Ca2MgO3 (P-3m1)

The starting structure is a calculated one from the Open Quantum Materials Database.

How was it computed?
VASP relaxed the cell in HSE06, with PBE PAW potentials (O, Mg, Ca_sv), a 520 eV cutoff, Gaussian smearing of 0.02 eV, 25% exact exchange screened at 0.2 1/Å, and energies, forces and stresses corrected to twice the k-points along each axis by r2SCAN's change. That geometry also served for RPA@r2SCAN (VASP). A copy was also relaxed with r2SCAN (VASP).

Computing times, on virtual CPUs of a shared Intel Xeon server
Method | k-points | One run
HSE06 (VASP) | 8×8×3 | not given
r2SCAN (VASP) | 9×9×3 | not given
rSCAN (Quantum ESPRESSO) | 9×9×3 | 4.2 min on 2 CPUs
PBE0 (VASP) | 5×5×2 | not given
RPA@r2SCAN (VASP) | n/a | not given
One run is the wall time to compute the 6-atom cell from scratch, at fixed geometry with those k-points, plus any analysis of its bands, orbitals and charges, which differs between methods. Semilocal runs correct the energies, forces and stresses of HSE06 (VASP) for a coarse k-mesh, and a single run's time leaves them out. The RPA's time for a cell covers about twenty starts of its program, on the primitive cell and several k-meshes, which count as one run.

The RPA's numerical error is about 5 meV per atom in a crystal with a clear gap and 15 in one without, or at times three times that, so it doesn't resolve smaller differences.

Where are the atoms?
{"space_group": "P-3m1 (No. 164)", "abc_angstrom": [3.265, 3.265, 8.014], "angles": [90, 90, 120], "sites": [["O", "1b", 0, 0, 0.5], ["O", "2d", 0.6667, 0.3333, 0.1461], ["Mg", "1a", 0, 0, 0], ["Ca", "2d", 0.3333, 0.6667, 0.3228]]}

Ca has 6 O at 2.36 Å; Mg has 6 O at 2.22 Å.

What does the calculation predict?
Property | HSE06 | r2SCAN | RPA@r2SCAN
Band gap (eV) | 5.73 | 4.56 | n/a
Formation energy (eV/atom) | −2.886 | −3.090 | −3.098
Volume per atom (Å³) | 12.33 | 12.31 | n/a
Harmonic-mean electron mass (m_e) | n/a | 0.686 | n/a
Harmonic-mean hole mass (m_e) | n/a | 0.94 | n/a

In HSE06 the gap is indirect; the valence edge is mainly O p; the conduction edge is mainly Ca d.

What is known of its stability?
At 0 K, PBEsol in the program Quantum ESPRESSO finds no imaginary vibration at the zone centre.